Na3HF2 (P-3m1)

The starting structure is a calculated one from the Open Quantum Materials Database.

How was it computed?
The geometry is from r2SCAN (our DFT code, 500 eV cutoff) under symmetry constraints. Single-point runs followed with the hybrid HSE06 (our DFT code) and RPA@r2SCAN (VASP). Values from PBEsol (VASP) follow a separate relaxation.

Computing times, on virtual CPUs of a shared AMD EPYC server
Method | k-points | One run
r2SCAN (our DFT code) | 13×13×5 | 34 s on 1 CPU
r2SCAN (VASP) | 13×13×5 | not given
PBEsol (VASP) | 13×13×5 | not given
LAK (VASP) | 13×13×5 | not given
MS0 (VASP) | 13×13×5 | not given
TPSSh (VASP) | 7×7×3 | not given
HSE06 (our DFT code) | 12×12×5 | 34 s on 4 CPUs
RPA@r2SCAN (VASP) | n/a | not given
HSE06+BSE (VASP) | 11×11×4 | not given
One run is the wall time to compute the 6-atom cell from scratch, at fixed geometry with those k-points, plus any analysis of its bands, orbitals and charges, which differs between methods. The time of a method with +BSE in its name includes its semilocal bands and screening, but not the run whose gap it borrows. The RPA's time for a cell covers about twenty starts of its program, on the primitive cell and several k-meshes, which count as one run.

The RPA's numerical error is about 5 meV per atom in a crystal with a clear gap and 15 in one without, or at times three times that, so it doesn't resolve smaller differences.

Where are the atoms?
The crystal is trigonal (P-3m1). Its primitive cell in extended XYZ format, in Å:
6
Lattice="3.2867 0 0 -1.6433 2.8463 0 0 0 8.0567" pbc="T T T"
H 0 0 4.028
F 0 1.898 6.742
F 1.643 0.949 1.315
Na 0 0 0
Na 0 1.898 2.64
Na 1.643 0.949 5.417

What does the calculation predict?
Band gap (eV): r2SCAN gives 4.12, HSE06 gives 4.81, PBEsol gives 3.29
Formation energy (eV/atom): r2SCAN gives −2.057, PBEsol gives −1.878, RPA@r2SCAN gives −2.080
Volume per atom (Å³): r2SCAN gives 12.56, PBEsol gives 12.76
Harmonic-mean electron mass (m_e): r2SCAN gives 0.554, HSE06 gives 0.550, PBEsol gives 0.541
Harmonic-mean hole mass (m_e): HSE06 gives 1.71
Highest TO phonon at Γ (cm⁻¹): PBEsol gives 871

In r2SCAN the gap is indirect; the valence edge is mainly H s; the conduction edge is mainly Na s. Local-orbital rev-vdW-DF2 in the program CP2K has no result, as its relaxation didn't settle in 14 steps. Excitons were added by the Bethe-Salpeter equation (HSE06+BSE, in VASP), on PBEsol bands moved rigidly to the gap of HSE06. In tests, such excitons' binding energies lay up to 35% above those of published calculations. The ions are held still. In a polar crystal their screening weakens the real binding, at times severalfold if it is well under 1 eV. The equation's k-mesh and limited bands can put its refractive index 5% off, or 10% near the absorption edge. HSE06's gap is often 1 to 3 eV too narrow in a wide-gap crystal, and about 1 eV in a thin film, which puts the excitons too low by as much, and an index up to 15% too high. In HSE06+BSE, the lowest direct exciton's binding energy is 1.91 eV, the lowest bright exciton's energy is 4.73 eV and the mean refractive index at 589 nm is 1.64. The binding energy counts from the smallest direct gap, and that exciton is bright. The cohesive energies that follow leave out zero-point motion and spin-orbit coupling. Auxiliary-field quantum Monte Carlo (AFQMC, in our DFT code with VASP) gives a cohesive energy of 3.30 ± 0.08 eV/atom at the r2SCAN geometry, while PBEsol gives 3.29, r2SCAN gives 3.23, Hartree-Fock gives 2.39 and the RPA on Hartree-Fock's orbitals gives 3.14.

What is known of its stability?
At 0 K, PBEsol finds no imaginary vibration at the zone centre.